Relaxed structures: Pt3Al

In Pt3Al, one Al atom in 8 was replaced by In or Pb. All runs used one cell of 32 atoms, in which the atoms and the lattice relaxed.

In substituting for Al in Pt3Al (P4/mbm), 1 in 8, relaxed in PBEsol (doubtful: the cells may differ in a second way, such as a distortion that only some of them made, so their differences needn't come from the stated change):
32
Lattice="-5.491 -5.491 0 5.4906 -5.4906 0 0.0002 5.4908 7.8133" pbc="T T T"
Al 2.745 -5.491 1.94
In 0 -8.236 1.953
Al -2.746 -5.491 1.965
Pt 0 -5.435 1.954
Pt -2.69 -2.746 1.954
Al 0 -2.745 1.952
Pt 2.69 -2.745 1.954
Pt 0 -0.056 1.954
Pt -1.482 -4.227 3.926
Pt 1.243 -3.989 3.921
Pt -1.244 -1.502 3.921
Pt 1.482 -1.263 3.926
Pt -3.984 -1.238 3.912
Pt -1.507 1.238 3.912
Pt 4.198 -1.452 3.964
Pt 1.293 1.452 3.964
Al 0 2.745 5.843
Pt 0.023 -5.491 5.86
Pt 2.745 -2.768 5.86
Pt -2.745 -2.723 5.86
Al 0 -2.745 5.879
Al -2.745 0 5.861
Pt -0.023 0 5.86
Al 2.745 0 5.861
Pt -1.295 -4.04 7.757
Pt 1.295 -1.451 7.757
Pt 4.01 -1.265 7.794
Pt -1.506 -1.24 7.808
Pt -3.985 1.24 7.808
Pt 1.481 1.265 7.794
Pt -1.245 1.5 7.799
Pt 1.245 3.991 7.799

Pb substituting for Al in Pt3Al (P4/mbm), 1 in 8, relaxed in PBEsol (doubtful: the cells may differ in a second way, such as a distortion that only some of them made, so their differences needn't come from the stated change):
32
Lattice="-5.5114 -5.5114 0 5.5113 -5.5113 0 0 5.5114 7.814" pbc="T T T"
Al 2.756 -5.511 1.941
Pb 0 -8.267 1.954
Al -2.756 -5.511 1.968
Pt 0 -5.423 1.953
Pt -2.668 -2.756 1.953
Al 0 -2.756 1.954
Pt 2.668 -2.756 1.953
Pt 0 -0.088 1.953
Pt -1.449 -4.205 3.936
Pt 1.278 -4.034 3.928
Pt -1.278 -1.478 3.928
Pt -4.013 -1.258 3.934
Pt 1.449 -1.306 3.936
Pt -1.498 1.258 3.934
Pt 4.167 -1.412 3.977
Pt 1.344 1.412 3.977
Al 0 2.756 5.842
Pt 0.024 -5.512 5.861
Al 0 -2.756 5.878
Pt 2.756 -2.779 5.861
Pt -2.756 -2.732 5.861
Al -2.756 0 5.859
Pt -0.024 0.001 5.861
Al 2.756 0 5.86
Pt -1.342 -4.098 7.743
Pt 1.342 -1.414 7.743
Pt -1.5 -1.256 7.787
Pt 4.06 -1.304 7.786
Pt -4.011 1.256 7.787
Pt 1.452 1.304 7.786
Pt -1.276 1.48 7.794
Pt 1.276 4.031 7.794

Pb substituting for Al in Pt3Al (P4/mbm), 1 in 8, relaxed in r2SCAN (doubtful: the cells may differ in a second way, such as a distortion that only some of them made, so their differences needn't come from the stated change):
32
Lattice="-5.5293 -5.5293 0 5.5292 -5.5292 0 0 5.5293 7.8747" pbc="T T T"
Al 2.765 -5.529 1.948
Pb 0 -8.294 1.969
Al -2.765 -5.529 1.99
Pt 0 -5.436 1.968
Pt -2.671 -2.765 1.968
Al 0 -2.765 1.969
Pt 2.671 -2.765 1.968
Pt 0 -0.093 1.968
Pt -1.519 -4.283 3.97
Pt 1.217 -3.982 3.957
Pt -1.217 -1.547 3.957
Pt 4.239 -1.474 4.026
Pt -3.966 -1.202 3.955
Pt 1.519 -1.246 3.97
Pt -1.563 1.202 3.955
Pt 1.29 1.474 4.026
Pt 0.039 -5.529 5.906
Al 0 -2.765 5.919
Pt 2.764 -2.803 5.906
Pt -2.764 -2.726 5.906
Al -2.765 0 5.906
Pt -0.039 0 5.906
Al 2.765 0 5.906
Al 0 2.765 5.892
Pt -1.289 -4.054 7.786
Pt 1.289 -1.475 7.786
Pt 4.009 -1.245 7.842
Pt 1.52 1.245 7.842
Pt -1.564 -1.201 7.857
Pt -3.965 1.201 7.857
Pt -1.216 1.549 7.855
Pt 1.216 3.981 7.855

Pb substituting for Al in Pt3Al (P4/mbm), 1 in 8, relaxed in HSE06 (doubtful: the cells may differ in a second way, such as a distortion that only some of them made, so their differences needn't come from the stated change):
32
Lattice="-5.5161 -5.5161 0 5.5162 -5.5162 0 0 5.5161 7.8413" pbc="T T T"
Al 2.758 -5.516 1.943
Pb 0 -8.274 1.961
Al -2.758 -5.516 1.979
Pt 0 -5.428 1.96
Pt -2.67 -2.758 1.96
Al 0 -2.758 1.961
Pt 2.67 -2.758 1.96
Pt 0 -0.088 1.96
Pt 1.232 -3.99 3.939
Pt -1.232 -1.526 3.939
Pt -3.977 -1.219 3.939
Pt -1.539 1.219 3.939
Pt -1.497 -4.255 3.955
Pt 4.212 -1.454 4.002
Pt 1.497 -1.261 3.955
Pt 1.304 1.454 4.002
Pt 0.038 -5.517 5.881
Al 0 -2.758 5.893
Pt 2.759 -2.796 5.881
Pt -2.759 -2.72 5.881
Al -2.758 0 5.88
Pt -0.038 0.001 5.881
Al 2.758 0 5.88
Al 0 2.758 5.868
Pt -1.302 -4.06 7.759
Pt 1.302 -1.456 7.759
Pt 4.017 -1.259 7.808
Pt -1.541 -1.217 7.823
Pt -3.975 1.217 7.823
Pt 1.499 1.259 7.808
Pt -1.23 1.528 7.823
Pt 1.23 3.988 7.823
